Relaxed structures: Ba2Au4In3Sb

In Ba2Au4In3Sb, one In atom in 9 (5-fold site) was replaced by Ga, Cd or Pb. All runs used one cell of 30 atoms, in which the atoms and the lattice relaxed.

Ba2Au4In3Sb (C222), relaxed in r2SCAN:
{"group": "C222", "cell": {"a": 6.978, "b": 6.998, "c": 10.914}, "sites": [["Au", "2a", 0, 0, 0], ["Au", "2b", 0, 0.5, 0], ["Au", "4k", 0.25, 0.25, 0.3672], ["Ba", "4k", 0.25, 0.25, 0.7551], ["In", "2c", 0, 0.5, 0.5], ["In", "4k", 0.25, 0.25, 0.1161], ["Sb", "2d", 0, 0, 0.5]]}

Ba2Au4In3Sb (C222), relaxed in PBEsol:
{"group": "C222", "cell": {"a": 6.868, "b": 6.902, "c": 10.873}, "sites": [["Au", "2a", 0, 0, 0], ["Au", "2b", 0, 0.5, 0], ["Au", "4k", 0.25, 0.25, 0.3679], ["Ba", "4k", 0.25, 0.25, 0.7557], ["In", "2c", 0, 0.5, 0.5], ["In", "4k", 0.25, 0.25, 0.1185], ["Sb", "2d", 0, 0, 0.5]]}

Ba2Au4In3Sb (C222), relaxed in HSEsol:
{"group": "C222", "cell": {"a": 6.876, "b": 6.885, "c": 10.871}, "sites": [["Au", "2a", 0, 0, 0], ["Au", "2b", 0, 0.5, 0], ["Au", "4k", 0.25, 0.25, 0.3672], ["Ba", "4k", 0.25, 0.25, 0.7539], ["In", "2c", 0, 0.5, 0.5], ["In", "4k", 0.25, 0.25, 0.1172], ["Sb", "2d", 0, 0, 0.5]]}

Ba2Au4In3Sb (C222), relaxed in HSE06:
{"group": "C222", "cell": {"a": 6.988, "b": 7.001, "c": 10.958}, "sites": [["Au", "2a", 0, 0, 0], ["Au", "2b", 0, 0.5, 0], ["Au", "4k", 0.25, 0.25, 0.3666], ["Ba", "4k", 0.25, 0.25, 0.7539], ["In", "2c", 0, 0.5, 0.5], ["In", "4k", 0.25, 0.25, 0.1156], ["Sb", "2d", 0, 0, 0.5]]}

Ga substituting for In (5-fold site) in Ba2Au4In3Sb (C222), 1 in 9, relaxed in r2SCAN:
30
Lattice="-4.9142 -4.9192 0 0 0 -10.8834 4.9056 -9.8298 0" pbc="T T T"
Au -2.46 -7.376 -10.872
Au -0.003 -4.916 -10.863
In 2.45 -9.831 -9.668
In -2.428 -9.859 -9.642
In -2.492 -4.893 -9.642
Ba 0.006 -7.383 -8.235
Ba -0.012 -2.45 -8.235
Ba -0.007 -12.291 -8.144
Au 2.45 -9.831 -6.909
Au -2.428 -4.939 -6.91
Au 2.423 -4.894 -6.91
Sb -0.028 -9.809 -5.439
In -2.46 -7.376 -5.399
In 2.417 -7.353 -5.437
Sb -4.892 -4.943 -5.439
Sb -0.003 -4.916 -5.403
In -2.422 -2.479 -5.437
Au -0.007 -12.291 -4.023
Au 0.005 -7.373 -3.875
Au -0.01 -2.46 -3.875
Ba 2.45 -9.831 -2.707
Ba -2.438 -4.931 -2.624
Ba 2.433 -4.902 -2.624
Ga -0.007 -12.291 -1.503
In 0.108 -7.497 -1.11
In -0.114 -2.336 -1.11
Au -0.014 -14.464 -0.086
Au 2.176 -12.285 -0.079
Au 0 -10.118 -0.086
Au 2.724 -7.377 -0.079

Ga substituting for In (5-fold site) in Ba2Au4In3Sb (C222), 1 in 9, relaxed in PBEsol:
30
Lattice="-4.8492 -4.8518 0 0 0 -10.8247 4.837 -9.6914 0" pbc="T T T"
Au -2.429 -7.274 -10.818
Au -0.004 -4.848 -10.81
In -2.399 -9.723 -9.566
In 2.414 -9.693 -9.593
In -2.458 -4.825 -9.566
Ba 0.002 -7.279 -8.203
Ba -0.01 -2.417 -8.203
Ba -0.01 -12.119 -8.096
Au 2.414 -9.693 -6.864
Au -2.395 -4.873 -6.859
Au 2.386 -4.822 -6.859
Sb -0.029 -9.667 -5.41
In -2.429 -7.274 -5.366
In 2.377 -7.252 -5.41
Sb -4.829 -4.881 -5.41
Sb -0.004 -4.848 -5.366
In -2.385 -2.443 -5.41
Au -0.01 -12.119 -4.028
Au -0.003 -7.271 -3.862
Au -0.005 -2.425 -3.862
Ba 2.414 -9.693 -2.687
Ba -2.405 -4.864 -2.6
Ba 2.397 -4.831 -2.6
Ga -0.01 -12.119 -1.531
In 0.11 -7.396 -1.122
In -0.118 -2.299 -1.122
Au -0.015 -14.256 -0.081
Au 2.136 -12.113 -0.081
Au -0.005 -9.982 -0.081
Au 2.693 -7.274 -0.081

Ga substituting for In (5-fold site) in Ba2Au4In3Sb (C222), 1 in 9, relaxed in HSE06:
30
Lattice="-4.9259 -4.9322 0 0 0 -10.9014 4.9154 -9.8539 0" pbc="T T T"
Au -2.466 -7.395 -10.89
Au -0.003 -4.929 -10.88
In -2.432 -9.881 -9.664
In 2.454 -9.856 -9.701
In -2.501 -4.908 -9.664
Ba 0.006 -7.404 -8.233
Ba -0.013 -2.454 -8.233
Ba -0.009 -12.322 -8.141
Au 2.454 -9.856 -6.931
Au -2.432 -4.954 -6.924
Au 2.425 -4.904 -6.924
Sb -0.028 -9.83 -5.45
In -2.466 -7.395 -5.403
In 2.416 -7.37 -5.449
Sb -4.905 -4.96 -5.45
Sb -0.003 -4.929 -5.406
In -2.423 -2.488 -5.449
Au -0.009 -12.322 -4.047
Au 0.005 -7.393 -3.869
Au -0.012 -2.464 -3.869
Ba 2.454 -9.856 -2.73
Ba -2.444 -4.944 -2.64
Ba 2.437 -4.913 -2.64
Ga -0.009 -12.322 -1.52
In 0.114 -7.528 -1.092
In -0.121 -2.33 -1.092
Au -0.014 -14.485 -0.086
Au 2.17 -12.321 -0.078
Au -0.003 -10.159 -0.086
Au 2.738 -7.39 -0.078

Cd substituting for In (5-fold site) in Ba2Au4In3Sb (C222), 1 in 9, relaxed in r2SCAN:
30
Lattice="-4.9746 -4.974 0 0 0 -10.7708 4.9804 -9.9537 0" pbc="T T T"
Au -0.025 -9.91 -10.735
Au 2.456 -7.443 -10.741
Au -4.946 -5.016 -10.735
Au -2.452 -2.509 -10.741
In 2.492 -9.953 -9.578
In -2.462 -4.992 -9.531
In 2.465 -4.96 -9.531
Ba 0.005 -12.44 -8.164
Ba 0.001 -7.467 -8.128
Ba 0.003 -2.485 -8.128
Au -2.479 -9.956 -6.799
Au 2.492 -9.953 -6.846
Au -2.492 -4.97 -6.799
In 2.477 -12.426 -5.388
Sb 0.018 -9.957 -5.396
Sb 4.966 -9.949 -5.396
In -2.485 -7.463 -5.382
In 2.507 -7.479 -5.388
Sb 0.002 -4.976 -5.384
Au 0.01 -7.471 -3.98
Au -0.006 -2.48 -3.98
Au 0.005 -12.44 -3.941
Ba -2.453 -9.974 -2.646
Ba 2.492 -9.953 -2.613
Ba -2.518 -4.952 -2.646
In -0.01 -7.44 -1.257
In 0.013 -2.512 -1.257
Cd 0.005 -12.44 -1.187
Au -2.485 -7.463 -0.024
Au 0.002 -4.976 -0.013

Cd substituting for In (5-fold site) in Ba2Au4In3Sb (C222), 1 in 9, relaxed in PBEsol:
30
Lattice="-4.8987 -4.9059 0 0 0 -10.7528 4.8798 -9.7928 0" pbc="T T T"
Au -0.059 -9.759 -10.731
Au 2.403 -7.306 -10.723
Au -4.852 -4.946 -10.731
Au -2.416 -2.493 -10.723
In 2.434 -9.796 -9.558
In -2.418 -4.93 -9.469
In 2.405 -4.869 -9.469
Ba -0.016 -12.249 -8.168
Ba -0.007 -7.358 -8.119
Ba -0.006 -2.441 -8.119
Au -2.449 -9.809 -6.767
Au 2.434 -9.796 -6.847
Au -2.463 -4.896 -6.767
In 2.411 -12.225 -5.383
Sb 0.007 -9.809 -5.385
Sb 4.86 -9.783 -5.385
In -2.456 -7.352 -5.368
In 2.457 -7.366 -5.383
Sb -0.006 -4.9 -5.373
Au 0.005 -7.361 -3.984
Au -0.018 -2.439 -3.984
Au -0.016 -12.249 -3.934
Ba -2.428 -9.825 -2.638
Ba 2.434 -9.796 -2.592
Ba -2.483 -4.88 -2.638
In -0.023 -7.325 -1.285
In 0.01 -2.474 -1.285
Cd -0.016 -12.249 -1.207
Au -2.456 -7.352 -0.013
Au -0.006 -4.9 -0.015

Cd substituting for In (5-fold site) in Ba2Au4In3Sb (C222), 1 in 9, relaxed in HSE06:
30
Lattice="-4.9867 -4.9832 0 0 0 -10.7785 5.0105 -9.9903 0" pbc="T T T"
Au -0.009 -9.929 -10.734
Au 2.467 -7.475 -10.746
Au -2.451 -2.508 -10.746
Au 0.025 -0.053 -10.734
In 2.513 -9.986 -9.59
In -2.467 -4.999 -9.555
In 2.483 -4.984 -9.555
Ba 0.02 -12.478 -8.152
Ba 0.008 -7.488 -8.116
Ba 0.007 -2.495 -8.116
Au 2.513 -9.986 -6.853
Au -2.49 -4.986 -6.815
Au 2.506 -4.996 -6.815
In 2.5 -12.468 -5.393
Sb 0.027 -9.985 -5.403
Sb 5 -9.987 -5.403
In -2.485 -7.483 -5.387
In 2.526 -7.504 -5.393
Sb 0.008 -4.991 -5.386
Au 0.018 -7.494 -3.978
Au -0.002 -2.488 -3.978
Au 0.02 -12.478 -3.941
Ba -2.449 -10.003 -2.664
Ba -2.522 -4.962 -2.664
Ba 2.513 -9.986 -2.635
Cd 0.02 -12.478 -1.17
In -0.003 -7.458 -1.249
In 0.019 -2.524 -1.249
Au -2.485 -7.483 -0.024
Au 0.008 -4.991 -0.012

Pb substituting for In (5-fold site) in Ba2Au4In3Sb (C222), 1 in 9, relaxed in r2SCAN:
30
Lattice="-4.929 -4.9242 0 0 0 -11.0416 4.9245 -9.844 0" pbc="T T T"
Au 2.512 -12.229 -11.006
Au 4.843 -9.894 -11.005
Au 0.078 -9.796 -11.005
Au 2.409 -7.461 -11.006
In -2.415 -9.89 -9.787
In -2.517 -4.88 -9.787
In 2.461 -9.845 -9.606
Ba -0.016 -7.367 -8.369
Ba 0.013 -2.479 -8.369
Ba -0.004 -12.307 -8.298
Au -2.45 -4.941 -7.034
Au 2.447 -4.904 -7.034
Au 2.461 -9.845 -6.882
Sb -0.032 -9.804 -5.515
In -2.466 -7.385 -5.528
In 2.413 -7.344 -5.532
Sb -4.9 -4.966 -5.515
Sb -0.001 -4.923 -5.528
In -2.416 -2.501 -5.532
Au -0.004 -12.307 -4.215
Au -0.023 -7.356 -4.033
Au 0.02 -2.49 -4.033
Ba 2.461 -9.845 -2.734
Ba -2.463 -4.921 -2.677
Ba 2.46 -4.925 -2.677
Pb -0.004 -12.307 -1.353
In -0.009 -7.383 -1.298
In 0.006 -2.463 -1.298
Au -2.466 -7.385 -0.005
Au -0.001 -4.923 -0.002

Pb substituting for In (5-fold site) in Ba2Au4In3Sb (C222), 1 in 9, relaxed in PBEsol:
30
Lattice="-4.8674 -4.8638 0 0 0 -10.9599 4.8597 -9.7199 0" pbc="T T T"
Au -2.436 -7.293 -10.958
Au 2.507 -12.061 -10.928
Au 4.767 -9.801 -10.926
Au 0.088 -9.641 -10.926
Au 2.348 -7.381 -10.928
In -2.383 -9.772 -9.707
In -2.489 -4.814 -9.707
In 2.427 -9.721 -9.5
Ba -0.022 -7.267 -8.306
Ba 0.017 -2.455 -8.306
Ba -0.006 -12.153 -8.25
Au -2.429 -4.872 -6.981
Au 2.424 -4.85 -6.981
Au 2.427 -9.721 -6.811
Sb -0.034 -9.693 -5.472
In -2.436 -7.293 -5.501
In 2.396 -7.252 -5.484
Sb -4.839 -4.893 -5.472
Sb -0.003 -4.861 -5.501
In -2.401 -2.47 -5.484
Au -0.006 -12.153 -4.131
Au -0.025 -7.265 -4.034
Au 0.02 -2.458 -4.034
Ba 2.427 -9.721 -2.707
Ba -2.438 -4.857 -2.656
Ba 2.433 -4.866 -2.656
Pb -0.006 -12.153 -1.307
In -0.028 -7.272 -1.331
In 0.023 -2.451 -1.331
Au -0.003 -4.861 -0.001

Pb substituting for In (5-fold site) in Ba2Au4In3Sb (C222), 1 in 9, relaxed in HSEsol:
30
Lattice="-4.8409 -4.8361 0 0 0 -11.0017 4.8619 -9.6932 0" pbc="T T T"
Au 2.411 -11.953 -10.977
Au 0.174 -9.718 -10.976
Au 4.702 -9.662 -10.976
Au 2.465 -7.427 -10.977
Au 0.007 -4.843 -10.994
In -2.315 -9.77 -9.793
In -2.512 -4.752 -9.793
In 2.438 -9.69 -9.455
Ba -0.006 -7.244 -8.358
Ba 0.02 -2.442 -8.358
Ba 0.018 -12.108 -8.208
Au -2.388 -4.871 -7.057
Au 2.402 -4.815 -7.057
Au 2.438 -9.69 -6.773
Sb -0.046 -9.62 -5.494
In -2.413 -7.261 -5.509
In 2.352 -7.19 -5.508
Sb -4.781 -4.903 -5.494
Sb 0.007 -4.843 -5.511
In -2.338 -2.496 -5.508
Au 0.018 -12.108 -4.258
Au -0.026 -7.221 -3.971
Au 0.04 -2.466 -3.971
Ba 2.438 -9.69 -2.796
Ba -2.407 -4.847 -2.651
Ba 2.421 -4.839 -2.651
Pb 0.018 -12.108 -1.452
In 0.049 -7.306 -1.251
In -0.035 -2.38 -1.251
Au -2.413 -7.261 -0.001

Pb substituting for In (5-fold site) in Ba2Au4In3Sb (C222), 1 in 9, relaxed in HSE06:
30
Lattice="-4.9151 -4.9092 0 0 0 -11.1268 4.9262 -9.8294 0" pbc="T T T"
Au 2.437 -12.152 -11.102
Au 0.141 -9.861 -11.098
Au 4.793 -9.795 -11.098
Au 2.496 -7.503 -11.102
Au 0.004 -4.913 -11.12
In -2.369 -9.899 -9.895
In -2.538 -4.836 -9.895
In 2.467 -9.828 -9.609
Ba -0.007 -7.357 -8.45
Ba 0.015 -2.469 -8.45
Ba 0.009 -12.282 -8.309
Au -2.425 -4.945 -7.13
Au 2.432 -4.88 -7.13
Au 2.467 -9.828 -6.885
Sb -0.045 -9.761 -5.557
In -2.454 -7.367 -5.563
In 2.38 -7.3 -5.575
Sb -4.863 -4.974 -5.557
Sb 0.004 -4.913 -5.568
In -2.373 -2.526 -5.575
Au 0.009 -12.282 -4.314
Au -0.026 -7.329 -4.009
Au 0.034 -2.497 -4.009
Ba 2.467 -9.828 -2.81
Ba -2.443 -4.919 -2.685
Ba 2.451 -4.907 -2.685
Pb 0.009 -12.282 -1.466
In 0.043 -7.412 -1.254
In -0.035 -2.413 -1.254
Au -2.454 -7.367 -0.003
